Relaxed structures: LiScTe4

In LiScTe4, one Te atom in 16 (next to 1 Li, 2 Sc and 1 Te) was replaced by P, Sb or Bi. All runs used one cell of 24 atoms, in which the atoms and the lattice relaxed.

P substituting for Te (next to 1 Li, 2 Sc and 1 Te) in LiScTe4 (P21/c), 1 in 16, relaxed in PBEsol (GPAW):
24
Lattice="6.9368 -0.0786 -6.8249 6.9897 -6.9571 -0.0264 -6.8803 -6.8487 -0.0228" pbc="T T T"
Sc 7.049 -6.997 -6.515
Te 6.177 -11.277 -6.133
Te 4.3 -7.779 -6.053
Te 11.299 -7.756 -6.059
Te 6.124 -4.27 -6.08
Te 2.736 -11.242 -4.217
P 7.756 -7.791 -4.165
Te 0.833 -7.693 -4.183
Te 2.723 -4.298 -4.24
Sc 7.08 -10.227 -3.575
Li 10.259 -7.107 -3.478
Sc 0.088 -10.404 -3.411
Li 3.499 -6.94 -3.445
Te 6.248 -6.313 -2.805
Te 4.355 -9.6 -2.723
Te 4.311 -2.701 -2.657
Te -0.689 -6.028 -2.541
Te 0.896 -9.489 -0.777
Te 2.673 -6.18 -0.819
Te -4.171 -6.058 -0.825
Te 0.881 -2.647 -0.822
Li 3.546 -10.329 -0.062
Sc 7.025 -6.959 -0.083
Li 3.481 -3.516 -0.027

Sb substituting for Te (next to 1 Li, 2 Sc and 1 Te) in LiScTe4 (P21/c), 1 in 16, spin-polarized, relaxed in PBEsol (GPAW):
24
Lattice="6.9117 0.0015 -6.9589 6.9411 -7.0074 0.0308 -6.8738 -6.9411 0.039" pbc="T T T"
Sc 6.969 -13.918 -6.863
Li 10.391 -10.494 -6.907
Li 3.553 -10.414 -6.872
Te 6.176 -11.23 -6.068
Te 11.177 -7.785 -6.119
Te 4.411 -7.686 -6.096
Te 6.098 -4.265 -6.148
Sb 7.557 -7.839 -4.381
Te 2.685 -11.277 -4.234
Te 0.85 -7.817 -4.23
Te 2.704 -4.308 -4.235
Li 10.333 -7.049 -3.471
Li 3.517 -7.011 -3.434
Sc 0.071 -3.483 -3.388
Sc 6.901 -3.547 -3.423
Te -0.842 -6.155 -2.757
Te 4.259 -2.667 -2.655
Te 4.316 -9.74 -2.611
Te 6.152 -6.191 -2.608
Te -4.235 -6.22 -0.774
Te 2.751 -6.167 -0.802
Te 0.874 -9.614 -0.712
Te 0.865 -2.627 -0.72
Sc 0.067 -6.865 -0.087

Bi substituting for Te (next to 1 Li, 2 Sc and 1 Te) in LiScTe4 (P21/c), 1 in 16, spin-polarized, relaxed in PBEsol (GPAW):
24
Lattice="6.8933 0.0217 -6.962 6.9272 -7.0046 0.0558 -6.8881 -6.9661 0.0269" pbc="T T T"
Li 3.517 -10.418 -6.868
Sc 6.912 -13.906 -6.833
Te 11.124 -7.781 -6.1
Te 4.393 -7.682 -6.103
Te 6.068 -4.249 -6.145
Te 6.148 -11.201 -6.03
Bi 7.58 -7.842 -4.428
Te 2.654 -11.286 -4.223
Te 0.841 -7.86 -4.245
Te 2.692 -4.306 -4.228
Li 3.507 -7.015 -3.42
Li 10.344 -7.018 -3.424
Sc 6.871 -3.56 -3.406
Sc 0.059 -3.511 -3.357
Te -0.874 -6.173 -2.827
Te 4.288 -9.752 -2.593
Te 6.126 -6.176 -2.552
Te 4.235 -2.653 -2.643
Te -4.262 -6.239 -0.773
Te 2.732 -6.167 -0.779
Te 0.842 -9.62 -0.713
Te 0.855 -2.62 -0.706
Sc 0.017 -6.844 -0.169
Li 3.448 -10.511 0.068
